Crystal record: IrNi5CuPd (Immm)

This crystal was derived from IrNi5Cu2 (Immm) by replacing 50% of the Cu by Au in an ordered pattern, then replacing Au by Pd.

Method
Structure relaxed by PBEsol in the program VASP. Also run on that structure: r2SCAN (VASP). Relaxed separately: the machine-learned potential MACE-MPA-0.

Computing times, on virtual CPUs of a shared Intel Xeon server
Method | k-points | One run
PBEsol (VASP) | 10×10×10 | 3.7 min on 8 CPUs
r2SCAN (VASP) | 10×10×10 | 21 min on 16 CPUs
MACE-MPA-0 | n/a | under 1 s on 1 CPU
One run is the wall time to compute the 8-atom cell from scratch, at fixed geometry with those k-points, plus any analysis of its bands, orbitals and charges, which differs between methods.

In a related crystal, the spin moment per atom still moved on a denser k-mesh. The density of states is a broadened average over interpolated bands, and can be 20% or more from the value at the Fermi level itself. Bulk IrNi5CuPd was computed with parallel spins. At its relaxed geometry under PBEsol, one antiparallel start ends about 30 meV per magnetic atom higher, and no other order was tried.

Structure
{"space_group": "Immm (No. 71)", "abc_angstrom": [5.066, 5.169, 7.074], "angles": [90, 90, 90], "sites": [["Ni", "2a", 0, 0, 0], ["Ni", "8k", 0.25, 0.25, 0.25], ["Pd", "2c", 0, 0, 0.5], ["Cu", "2d", 0, 0.5, 0], ["Ir", "2b", 0.5, 0, 0]]}

Properties
Property | PBEsol | MACE-MPA-0 | r2SCAN
Formation energy (eV/atom) | 0.040 | 0.040 | n/a
Spin moment per atom (μB) | 0.26 | n/a | 0.51
Volume per atom (Å³) | 11.58 | 12.16 | n/a
Bulk modulus (GPa) | n/a | 209 | n/a
Density of states at E_F (states/eV per atom) | 1.49 | n/a | 1.06

It has no band gap in PBEsol, and the states at the Fermi level are mainly Ni d.

Stability
At 0 K, MACE-MPA-0 finds no imaginary vibration in a supercell of 64 atoms. In PBEsol it is unstable against its elements.